Cubic LiPbSb from first principles

LiPbSb was built from LiCdSb (F-43m) by replacing Cd by Pb.

The geometry is from r2SCAN (VASP, 520 eV cutoff) under symmetry constraints. Values from the hybrid HSE06 (VASP), PBEsol (Quantum ESPRESSO) and the machine-learned potential PET-MAD-S 1.6 follow a separate relaxation.

Computing times, on virtual CPUs of a shared Intel Xeon server
Method | k-points | One run
r2SCAN (VASP) | 9×9×9 | not given
r2SCAN (GPAW) | 9×9×9 | 2.1 min on 2 CPUs
PBEsol (Quantum ESPRESSO) | 9×9×9 | not given
r2SCAN+D3(BJ) (GPAW) | 9×9×9 | 2.4 min on 2 CPUs
B3PW91 (VASP) | 3×3×3 | not given
HSE06 (VASP) | 8×8×8 | not given
PET-MAD-S 1.6 | n/a | under 1 s on 1 CPU
One run is the wall time to compute the 3-atom cell from scratch, at fixed geometry with those k-points, plus any analysis of its bands, orbitals and charges, which differs between methods. HSE06 (VASP) takes its exact exchange from every second k-point along each axis. Semilocal runs correct the energies, forces and stresses of B3PW91 (VASP) for a coarse k-mesh, and a single run's time leaves them out.

The crystal is cubic, F-43m (No. 216), with a = 7.254 Å. Its sites are Li 4a (0, 0, 0); Pb 4b (0, 0, 1/2); Sb 4c (1/4, 1/4, 1/4).

Method | Formation energy (eV/atom) | Volume per atom (Å³) | Highest TO phonon at Γ (cm⁻¹)
r2SCAN | −0.253 | 31.81 | n/a
HSE06 | −0.217 | 31.53 | 181
PBEsol | −0.163 | 30.62 | 183
PET-MAD-S 1.6 | −0.224 | 31.71 | 172

It has no band gap in r2SCAN. It has none in HSE06 either.

At 0 K, PBEsol finds it unstable against strain, though HSE06 finds no imaginary vibration at the zone centre.